TiVGa2 (Pmmm)

TiVGa2 was built from TiTaGa2 (Pmmm; itself made from TiAl by substitution) by replacing Ta by V.

We optimised the atoms and lattice with plane-wave LDA in GPAW, keeping the symmetry. For comparison we relaxed it with the machine-learned potential MACE-MPA-0.

Computing times, on virtual CPUs of a shared server
Method | k-points | One run
LDA (GPAW) | 12×9×6 | 75 s on 2 CPUs
MACE-MPA-0 | n/a | under 1 s on 1 CPU
One run is the wall time to compute the 4-atom cell from scratch, at fixed geometry with those k-points, plus any analysis of its bands, orbitals and charges, which differs between methods.

The density of states is a broadened average over interpolated bands, and can be 20% or more from the value at the Fermi level itself. The Fermi velocity is from interpolated bands, which at times puts it 10 to 20% too low.

data_TiVGa2
_symmetry_space_group_name_H-M 'Pmmm'
_symmetry_Int_Tables_number 47
_cell_length_a 2.665
_cell_length_b 3.898
_cell_length_c 5.352
_cell_angle_alpha 90
_cell_angle_beta 90
_cell_angle_gamma 90
loop_
_atom_site_label
_atom_site_fract_x
_atom_site_fract_y
_atom_site_fract_z
Ti1 0.5 0.5 0.5
Ga1 0 0 0.2419
V1 0.5 0.5 0

At 0 K, MACE-MPA-0 finds no imaginary vibration in a supercell of 64 atoms.

Property | LDA | MACE-MPA-0
Formation energy (eV/atom) | −0.386 | −0.330
Volume per atom (Å³) | 13.90 | 14.84
Bulk modulus (GPa) | n/a | 136
Density of states at E_F (states/eV per atom) | 0.57 | n/a
Mean Fermi velocity (10⁵ m/s) | 3.7 | n/a

It has no band gap in LDA, and the states at the Fermi level are mainly V d and Ti d.